ZrGeC2 (P3m1)

This crystal was modelled from ZrSiC2 (P3m1; itself made from SiC by substitution) by replacing Si by Ge.

We optimised the atoms and lattice with plane-wave PBEsol in GPAW, keeping the symmetry. We then ran the hybrid HSE06 (VASP) on the result. For comparison we relaxed it with the machine-learned potential PET-OMAD-S.

Computing times, on virtual CPUs of a shared Intel Xeon server
Method | k-points | One run
PBEsol (GPAW) | 13×13×7 | 67 s on 2 CPUs
r2SCAN+rVV10 (VASP) | 13×13×7 | not given
HSE06 (VASP) | 7×7×4 | not given
PET-OMAD-S | n/a | under 1 s on 1 CPU
One run is the wall time to compute the 4-atom cell from scratch, at fixed geometry with those k-points, plus any analysis of its bands, orbitals and charges, which differs between methods.

The formation energy's elemental references include diamond-cubic C. For the thermal conductivity, force constants were fitted to randomly displaced supercells, with k-meshes of their own, for the phonons' Boltzmann equation with three-phonon, four-phonon and isotope scattering. The crystal is perfect, ordered and at its 0 K volume, and conduction by electrons is left out. With PBEsol, half of 51 measured crystals came within a fifth and nine in ten within a factor of 1.7, not counting the softest and most anharmonic, for which no value is given. A learned potential lacks long-range dipole forces, and is typically 10 to 25% from DFT.

The crystal is trigonal (P3m1). Its primitive cell in extended XYZ format, in Å:
4
Lattice="3.4456 0 0 -1.7228 2.984 0 0 0 5.4887" pbc="T T T"
C 0 1.989 4.729
C 1.723 0.995 2.186
Ge 0 1.989 2.75
Zr 1.723 0.995 5.428

Band gap (eV): PBEsol gives 1.14, HSE06 gives 2.00
Formation energy (eV/atom): PBEsol gives 0.245, PET-OMAD-S gives 0.252
Volume per atom (Å³): PBEsol gives 14.11, PET-OMAD-S gives 14.14
Mean lattice thermal conductivity at 300 K (W/(m K)): PBEsol gives 44.5, PET-OMAD-S gives 39.3

In PBEsol the gap is indirect; the valence edge is mainly C p and Zr d.

At 0 K, PBEsol finds no imaginary vibration at the zone centre. In PBEsol it is unstable against its elements.